Crystal record: Nb6RuIr (Pm-3)

Nb6RuIr was derived from Nb3Ir (Pm-3n) by replacing 50% of the Ir by Ru in an ordered pattern.

VASP relaxed the cell in r2SCAN, with PBE PAW potentials (Nb_sv, Ru_pv, Ir), a 450 eV cutoff, Gaussian smearing of 0.1 eV. A copy was also relaxed with PBEsol (VASP).

Computing times, on virtual CPUs of a shared AMD EPYC server
Method | k-points | One run
r2SCAN (VASP) | 7×7×7 | 4.2 min on 1 CPU
PBEsol (VASP) | 7×7×7 | 2 min on 1 CPU
OFR2 (VASP) | 7×7×7 | 3.6 min on 1 CPU
revTPSS (VASP) | 7×7×7 | 13 min on 1 CPU
HSE06 (VASP) | 6×6×6 | 16 min on 16 CPUs
One run is the wall time to compute the 8-atom cell from scratch, at fixed geometry with those k-points, plus any analysis of its bands, orbitals and charges, which differs between methods. HSE06 (VASP) takes its exact exchange from every second k-point along each axis.

The thermal expansion is from quasi-harmonic theory to first order, for the perfect crystal. Against 74 measured crystals, r2SCAN's mean coefficient was typically 10% off, and one time in ten 30% or more. PBEsol's was no worse, at 9% and 21%. The phonons were computed in supercells, with k-meshes of their own and a smearing of 0.3 eV. The learned potential's expansion is only a rough guide: typically 10% off PBEsol's, and at times a third or more. A metal's electrons add a small part, which the learned potential leaves out. The heat capacity is that of harmonic phonons and any free electrons at the static lattice, with the work of expansion. Against 65 measured crystals, the heat capacity in r2SCAN or PBEsol was typically 1.5% off, and one time in ten 5% or more.

Cubic, Pm-3 (No. 200), with a = 5.144 Å
Nb 6f (0, 1/2, 0.249)
Ru 1a (0, 0, 0)
Ir 1b (1/2, 1/2, 1/2)

Method | Formation energy (eV/atom) | Volume per atom (Å³) | Mean linear thermal expansion coefficient at 300 K (10⁻⁶/K) | Heat capacity at constant pressure at 300 K (J/(K·mol of atoms))
r2SCAN | −0.383 | 17.01 | 5.36 | 24.1
PBEsol | −0.326 | 16.63 | 5.38 | 24.2

It has no band gap in r2SCAN, and the states at the Fermi level are mainly Nb d. It has none in HSE06 either.

At 0 K, r2SCAN finds no imaginary vibration at the zone centre. Its r2SCAN energy of mixing from Nb3Ir and Nb3Ru in the Pm-3n structure is −7 meV/atom.